Relaxed structures: CoNiSi2

In CoNiSi2, every Ni atom was replaced by Pd, Ir or Pt. Each began in the structure of CoNiSi2, and the atoms and the lattice relaxed within its symmetry.

CoIrSi2 (P21), relaxed in PBEsol (VASP):
{"group": "P2_1", "cell": {"a": 4.562, "b": 4.594, "c": 4.579, "beta": 90.06}, "sites": [["Co", "2a", 0.4068, 0.3443, 0.6512], ["Ir", "2a", 0.1057, 0.1485, 0.1549], ["Si", "2a", 0.1075, 0.6577, 0.3516], ["Si", "2a", 0.4108, 0.8495, 0.8233]]}

CoPtSi2 (P21), held on the lattice of CoNiSi2, relaxed in PBEsol (VASP):
{"group": "P2_1", "cell": {"a": 4.413, "b": 4.421, "c": 4.423, "beta": 90.24}, "sites": [["Co", "2a", 0.4039, 0.8377, 0.6639], ["Pt", "2a", 0.0901, 0.6525, 0.1602], ["Si", "2a", 0.1249, 0.1561, 0.3557], ["Si", "2a", 0.4185, 0.3537, 0.8298]]}
